Tetragonal CBrN from first principles

CBrN was derived from CHN (I4mm) by replacing H by Br.

VASP relaxed the cell in HSE06+D3, with PBE PAW potentials (C, N, Br), a 520 eV cutoff, Gaussian smearing of 0.02 eV, 25% exact exchange screened at 0.2 1/Å, and energies, forces and stresses corrected to twice the k-points along each axis by r2SCAN's change. That geometry also served for PBEsol+D3+SOC (GPAW). A copy was also relaxed with r2SCAN+D3(BJ) (our DFT code).

Computing times, on virtual CPUs of a shared AMD EPYC server
Method | k-points | One run
HSE06+D3 (VASP) | 3×3×3 | not given
r2SCAN+D3(BJ) (our DFT code) | 8×8×8 | 25 s on 1 CPU
PBEsol+D3+SOC (GPAW) | 8×8×8 | not given
r2SCAN+rVV10 (VASP) | 8×8×8 | not given
revM06 (VASP) | 4×4×4 | not given
RPA@r2SCAN (VASP) | n/a | not given
HSE06+BSE (VASP) | 8×8×8 | not given
One run is the wall time to compute the 3-atom cell from scratch, at fixed geometry with those k-points, plus any analysis of its bands, orbitals and charges, which differs between methods. Semilocal runs correct the energies, forces and stresses of HSE06+D3 (VASP) for a coarse k-mesh, and a single run's time leaves them out. The time of a method with +BSE in its name includes its semilocal bands and screening, but not the run whose gap it borrows. The RPA's time for a cell covers about twenty starts of its program, on the primitive cell and several k-meshes, which count as one run.

A machine-learned potential finds that this structure, once disturbed, distorts and gains at least 24 meV per atom. The formation energy's elemental references include the Br2 molecule and diamond-cubic C. HSE06+D3 (VASP): In tests on layered crystals, this functional mostly had a layer's own lattice within 1%, but put the layers 2 to 3% too far apart. The HSE06+D3 k-mesh is coarse, which can put its gap about 0.05 eV off.

The crystal is tetragonal (I4mm). Its primitive cell in POSCAR format:
CBrN
1.0
-2.6992 -2.8574 -2.6992
2.6992 -2.8574 2.6992
-2.6992 2.8574 2.6992
Br C N
1 1 1
Direct
0.7344 0.7344 0
0.0455 0.0455 0
0.2478 0.2478 0

Band gap (eV): HSE06+D3 gives 6.39, r2SCAN+D3(BJ) gives 5.33, PBEsol+D3+SOC gives 4.90
Formation energy (eV/atom): r2SCAN+D3(BJ) gives 0.413
Volume per atom (Å³): HSE06+D3 gives 27.76, r2SCAN+D3(BJ) gives 26.10
Harmonic-mean electron mass (m_e): r2SCAN+D3(BJ) gives 0.741

In HSE06+D3 the gap is indirect. Local-orbital LDA in the program CP2K disagrees on the volume per atom, giving 23.67 Å³. Excitons were added by the Bethe-Salpeter equation (HSE06+BSE, in VASP), on PBEsol bands moved rigidly to the gap of HSE06+D3. In tests, such excitons' binding energies lay up to 35% above those of published calculations. The ions are held still. In a polar crystal their screening weakens the real binding, at times severalfold if it is well under 1 eV. The equation's k-mesh and limited bands can put its refractive index 5% off, or 10% near the absorption edge. HSE06's gap is often 1 to 3 eV too narrow in a wide-gap crystal, and about 1 eV in a thin film, which puts the excitons too low by as much, and an index up to 15% too high. In HSE06+BSE, the lowest direct exciton's binding energy is 3.04 eV, the lowest bright exciton's energy is 3.78 eV and the mean refractive index at 589 nm is 1.72. The binding energy counts from the smallest direct gap, and that exciton is dark or weak. The cohesive energies that follow leave out zero-point motion and spin-orbit coupling. Auxiliary-field quantum Monte Carlo (AFQMC, in our DFT code with VASP) gives a cohesive energy of 4.09 ± 0.06 eV/atom at the HSE06+D3 geometry, while PBEsol gives 4.55, r2SCAN gives 4.04, Hartree-Fock gives 2.18 and the RPA on Hartree-Fock's orbitals gives 3.63.

At 0 K, HSE06+D3 finds no imaginary vibration at the zone centre, though rVV10 in our DFT code finds almost no stiffness against one strain. In r2SCAN+D3(BJ) it is unstable against its elements. The RPA's numerical error is about 5 meV per atom in a crystal with a clear gap and 15 in one without, or at times three times that, so it doesn't resolve smaller differences. In RPA@r2SCAN (VASP), at the HSE06+D3 geometry, this crystal's formation energy from the elements is 0.459 eV/atom.